Relaxed structures: MgO

In MgO, one Mg atom in 27 was replaced by Ti, Se or Pt. All runs used one cell of 54 atoms, in which the atoms and the lattice relaxed.

MgO (Fm-3m), relaxed in BEEF-vdW (VASP):
{"group": "Fm-3m", "cell": {"a": 4.262}, "sites": [["Mg", "4a", 0, 0, 0], ["O", "4b", 0, 0, 0.5]]}

MgO (Fm-3m), relaxed in r2SCAN+D3(BJ)-ATM (our DFT code):
{"group": "Fm-3m", "cell": {"a": 4.191}, "sites": [["Mg", "4a", 0, 0, 0], ["O", "4b", 0, 0, 0.5]]}

Ti substituting for Mg in MgO (Fm-3m), 1 in 27, spin-polarized, relaxed in r2SCAN (our DFT code):
{"group": "Fm-3m", "cell": {"a": 12.643}, "sites": [["Mg", "24e", 0, 0, 0.3338], ["Mg", "32f", 0.1666, 0.1666, 0.3334], ["Mg", "48h", 0, 0.1671, 0.1671], ["O", "4b", 0, 0, 0.5], ["O", "24e", 0, 0, 0.1708], ["O", "32f", 0.1666, 0.1666, 0.1666], ["O", "48i", 0, 0.1667, 0.3333], ["Ti", "4a", 0, 0, 0]]}

Ti substituting for Mg in MgO (Fm-3m), 1 in 27, spin-polarized, relaxed in PBEsol (our DFT code):
{"group": "Fm-3m", "cell": {"a": 12.669}, "sites": [["Mg", "24e", 0, 0, 0.3338], ["Mg", "32f", 0.1666, 0.1666, 0.3334], ["Mg", "48h", 0, 0.1671, 0.1671], ["O", "4b", 0, 0, 0.5], ["O", "24e", 0, 0, 0.1695], ["O", "32f", 0.1666, 0.1666, 0.1666], ["O", "48i", 0, 0.1666, 0.3334], ["Ti", "4a", 0, 0, 0]]}

Ti substituting for Mg in MgO (Fm-3m), 1 in 27, spin-polarized, relaxed in BEEF-vdW (VASP):
{"group": "Fm-3m", "cell": {"a": 12.815}, "sites": [["Mg", "24e", 0, 0, 0.3338], ["Mg", "32f", 0.1666, 0.1666, 0.3334], ["Mg", "48h", 0, 0.1671, 0.1671], ["O", "4b", 0, 0, 0.5], ["O", "24e", 0, 0, 0.1708], ["O", "32f", 0.1666, 0.1666, 0.1666], ["O", "48i", 0, 0.1667, 0.3333], ["Ti", "4a", 0, 0, 0]]}

Ti substituting for Mg in MgO (Fm-3m), 1 in 27, spin-polarized, relaxed in r2SCAN+D3(BJ)-ATM (our DFT code):
{"group": "Fm-3m", "cell": {"a": 12.604}, "sites": [["Mg", "24e", 0, 0, 0.3339], ["Mg", "32f", 0.1666, 0.1666, 0.3334], ["Mg", "48h", 0, 0.1671, 0.1671], ["O", "4b", 0, 0, 0.5], ["O", "24e", 0, 0, 0.1709], ["O", "32f", 0.1666, 0.1666, 0.1666], ["O", "48i", 0, 0.1667, 0.3333], ["Ti", "4a", 0, 0, 0]]}

Se substituting for Mg in MgO (Fm-3m), 1 in 27, spin-polarized, relaxed in r2SCAN (our DFT code):
{"group": "I4/mmm", "cell": {"a": 9.065, "c": 12.545}, "sites": [["Mg", "4e", 0, 0, 0.331], ["Mg", "8h", 0.1611, 0.1611, 0.5], ["Mg", "8i", 0, 0.3352, 0], ["Mg", "16m", 0.171, 0.171, 0.1647], ["Mg", "16n", 0, 0.3324, 0.3333], ["O", "2b", 0, 0, 0.5], ["O", "4e", 0, 0, 0.1652], ["O", "8h", 0.1872, 0.1872, 0], ["O", "8j", 0, 0.3319, 0.5], ["O", "16m", 0.164, 0.164, 0.3304], ["O", "16n", 0, 0.3331, 0.1661], ["Se", "2a", 0, 0, 0]]}

Se substituting for Mg in MgO (Fm-3m), 1 in 27, spin-polarized, relaxed in PBEsol (our DFT code):
{"group": "I4/mmm", "cell": {"a": 9.08, "c": 12.574}, "sites": [["Mg", "4e", 0, 0, 0.3309], ["Mg", "8h", 0.1611, 0.1611, 0.5], ["Mg", "8i", 0, 0.3349, 0], ["Mg", "16m", 0.1708, 0.1708, 0.1647], ["Mg", "16n", 0, 0.3325, 0.3333], ["O", "2b", 0, 0, 0.5], ["O", "4e", 0, 0, 0.165], ["O", "8h", 0.1867, 0.1867, 0], ["O", "8j", 0, 0.332, 0.5], ["O", "16m", 0.164, 0.164, 0.3304], ["O", "16n", 0, 0.3331, 0.1662], ["Se", "2a", 0, 0, 0]]}

Se substituting for Mg in MgO (Fm-3m), 1 in 27, spin-polarized, relaxed in BEEF-vdW (VASP):
{"group": "I4/mmm", "cell": {"a": 9.191, "c": 12.708}, "sites": [["Mg", "4e", 0, 0, 0.3309], ["Mg", "8h", 0.1613, 0.1613, 0.5], ["Mg", "8i", 0, 0.3353, 0], ["Mg", "16m", 0.1709, 0.1709, 0.1647], ["Mg", "16n", 0, 0.3323, 0.3332], ["O", "2b", 0, 0, 0.5], ["O", "4e", 0, 0, 0.1652], ["O", "8h", 0.1871, 0.1871, 0], ["O", "8j", 0, 0.3319, 0.5], ["O", "16m", 0.1639, 0.1639, 0.3302], ["O", "16n", 0, 0.3331, 0.1661], ["Se", "2a", 0, 0, 0]]}

Se substituting for Mg in MgO (Fm-3m), 1 in 27, spin-polarized, relaxed in r2SCAN+D3(BJ)-ATM (our DFT code):
{"group": "I4/mmm", "cell": {"a": 9.035, "c": 12.51}, "sites": [["Mg", "4e", 0, 0, 0.331], ["Mg", "8h", 0.161, 0.161, 0.5], ["Mg", "8i", 0, 0.3351, 0], ["Mg", "16m", 0.1709, 0.1709, 0.1647], ["Mg", "16n", 0, 0.3324, 0.3333], ["O", "2b", 0, 0, 0.5], ["O", "4e", 0, 0, 0.1655], ["O", "8h", 0.1872, 0.1872, 0], ["O", "8j", 0, 0.3319, 0.5], ["O", "16m", 0.164, 0.164, 0.3304], ["O", "16n", 0, 0.3331, 0.1662], ["Se", "2a", 0, 0, 0]]}

Se substituting for Mg in MgO (Fm-3m), 1 in 27, spin-polarized, relaxed in HSE06 (our DFT code):
{"group": "I4/mmm", "cell": {"a": 9.059, "c": 12.527}, "sites": [["Mg", "4e", 0, 0, 0.3306], ["Mg", "8h", 0.1612, 0.1612, 0.5], ["Mg", "8i", 0, 0.3354, 0], ["Mg", "16m", 0.1711, 0.1711, 0.1646], ["Mg", "16n", 0, 0.3324, 0.3332], ["O", "2b", 0, 0, 0.5], ["O", "4e", 0, 0, 0.164], ["O", "8h", 0.1867, 0.1867, 0], ["O", "8j", 0, 0.3319, 0.5], ["O", "16m", 0.1639, 0.1639, 0.3302], ["O", "16n", 0, 0.3332, 0.1661], ["Se", "2a", 0, 0, 0]]}

Pt substituting for Mg in MgO (Fm-3m), 1 in 27, spin-polarized, relaxed in r2SCAN (our DFT code):
{"group": "Fm-3m", "cell": {"a": 12.678}, "sites": [["Mg", "24e", 0, 0, 0.3352], ["Mg", "32f", 0.1665, 0.1665, 0.3335], ["Mg", "48h", 0, 0.1672, 0.1672], ["O", "4b", 0, 0, 0.5], ["O", "24e", 0, 0, 0.1765], ["O", "32f", 0.1665, 0.1665, 0.1665], ["O", "48i", 0, 0.1666, 0.3334], ["Pt", "4a", 0, 0, 0]]}

Pt substituting for Mg in MgO (Fm-3m), 1 in 27, spin-polarized, relaxed in PBEsol (our DFT code):
{"group": "Fm-3m", "cell": {"a": 12.7}, "sites": [["Mg", "24e", 0, 0, 0.3353], ["Mg", "32f", 0.1665, 0.1665, 0.3335], ["Mg", "48h", 0, 0.167, 0.167], ["O", "4b", 0, 0, 0.5], ["O", "24e", 0, 0, 0.1761], ["O", "32f", 0.1664, 0.1664, 0.1664], ["O", "48i", 0, 0.1665, 0.3335], ["Pt", "4a", 0, 0, 0]]}

Pt substituting for Mg in MgO (Fm-3m), 1 in 27, spin-polarized, relaxed in BEEF-vdW (VASP):
{"group": "Fm-3m", "cell": {"a": 12.853}, "sites": [["Mg", "24e", 0, 0, 0.3353], ["Mg", "32f", 0.1664, 0.1664, 0.3336], ["Mg", "48h", 0, 0.1672, 0.1672], ["O", "4b", 0, 0, 0.5], ["O", "24e", 0, 0, 0.1768], ["O", "32f", 0.1664, 0.1664, 0.1664], ["O", "48i", 0, 0.1665, 0.3335], ["Pt", "4a", 0, 0, 0]]}

Pt substituting for Mg in MgO (Fm-3m), 1 in 27, spin-polarized, relaxed in r2SCAN+D3(BJ)-ATM (our DFT code):
{"group": "Fm-3m", "cell": {"a": 12.639}, "sites": [["Mg", "24e", 0, 0, 0.3352], ["Mg", "32f", 0.1665, 0.1665, 0.3335], ["Mg", "48h", 0, 0.1672, 0.1672], ["O", "4b", 0, 0, 0.5], ["O", "24e", 0, 0, 0.1766], ["O", "32f", 0.1665, 0.1665, 0.1665], ["O", "48i", 0, 0.1665, 0.3335], ["Pt", "4a", 0, 0, 0]]}

Pt substituting for Mg in MgO (Fm-3m), 1 in 27, spin-polarized, relaxed in HSE06 (our DFT code):
{"group": "Fm-3m", "cell": {"a": 12.666}, "sites": [["Mg", "24e", 0, 0, 0.335], ["Mg", "32f", 0.1665, 0.1665, 0.3335], ["Mg", "48h", 0, 0.1672, 0.1672], ["O", "4b", 0, 0, 0.5], ["O", "24e", 0, 0, 0.1759], ["O", "32f", 0.1665, 0.1665, 0.1665], ["O", "48i", 0, 0.1666, 0.3334], ["Pt", "4a", 0, 0, 0]]}
